Relaxed structures: CsMgCl3

Biaxial strain was applied to CsMgCl3 in the (0001) plane. Positive strain is tensile. Indices refer to the conventional cell of the ordered crystal (P63/mmc). The atoms and the rest of the lattice relaxed, so that the only stress is the imposed one.

CsMgCl3 (P63/mmc), -1.5% biaxial strain in the (0001) plane, relaxed in PBE (GPAW):
{"group": "P6_3/mmc", "cell": {"a": 7.323, "c": 6.276}, "sites": [["Cl", "6h", 0.1552, 0.3104, 0.25], ["Cs", "2d", "1/3", "2/3", 0.75], ["Mg", "2a", 0, 0, 0]]}

CsMgCl3 (P63/mmc), -3% biaxial strain in the (0001) plane, relaxed in PBE (GPAW):
{"group": "P6_3/mmc", "cell": {"a": 7.211, "c": 6.293}, "sites": [["Cl", "6h", 0.157, 0.314, 0.25], ["Cs", "2d", "1/3", "2/3", 0.75], ["Mg", "2a", 0, 0, 0]]}

CsMgCl3 (P63/mmc), -4.5% biaxial strain in the (0001) plane, relaxed in PBE (GPAW):
{"group": "P6_3/mmc", "cell": {"a": 7.1, "c": 6.313}, "sites": [["Cl", "6h", 0.1588, 0.3176, 0.25], ["Cs", "2d", "1/3", "2/3", 0.75], ["Mg", "2a", 0, 0, 0]]}

CsMgCl3 (P63/mmc), -4.5% biaxial strain in the (0001) plane, other dimensions held, relaxed in PBE (GPAW):
{"group": "P6_3/mmc", "cell": {"a": 7.1, "c": 6.261}, "sites": [["Cl", "6h", 0.1591, 0.3182, 0.25], ["Cs", "2d", "1/3", "2/3", 0.75], ["Mg", "2a", 0, 0, 0]]}
